Relaxed structures: TiVC2

Biaxial strain was applied to TiVC2 in the (11-20) plane. Positive strain is tensile. Indices refer to the conventional cell of the ordered crystal (R-3m). On the cubic axes of the simpler crystal in which Ti and V aren't told apart, (11-20) is of the type {110}. The atoms and the rest of the lattice relaxed, so that the only stress is the imposed one.

TiVC2 (R-3m), -1% biaxial strain in the (11-20) plane, relaxed in PBE (VASP):
{"group": "C2/m", "cell": {"a": 5.136, "b": 3.012, "c": 5.151, "beta": 109.41}, "sites": [["C", "4i", 0.2472, 0.5, 0.2409], ["Ti", "2d", 0, 0.5, 0.5], ["V", "2a", 0, 0, 0]]}

TiVC2 (R-3m), -2% biaxial strain in the (11-20) plane, relaxed in PBE (VASP):
{"group": "C2/m", "cell": {"a": 5.084, "b": 3.03, "c": 5.099, "beta": 109.41}, "sites": [["C", "4i", 0.2474, 0.5, 0.2409], ["Ti", "2d", 0, 0.5, 0.5], ["V", "2a", 0, 0, 0]]}

TiVC2 (R-3m), -3% biaxial strain in the (11-20) plane, relaxed in PBE (VASP):
{"group": "C2/m", "cell": {"a": 5.033, "b": 3.047, "c": 5.047, "beta": 109.41}, "sites": [["C", "4i", 0.2475, 0.5, 0.241], ["Ti", "2d", 0, 0.5, 0.5], ["V", "2a", 0, 0, 0]]}

TiVC2 (R-3m), -3% biaxial strain in the (11-20) plane, other dimensions held, relaxed in PBE (VASP):
{"group": "C2/m", "cell": {"a": 5.033, "b": 2.995, "c": 5.047, "beta": 109.41}, "sites": [["C", "4i", 0.2473, 0.5, 0.241], ["Ti", "2d", 0, 0.5, 0.5], ["V", "2a", 0, 0, 0]]}
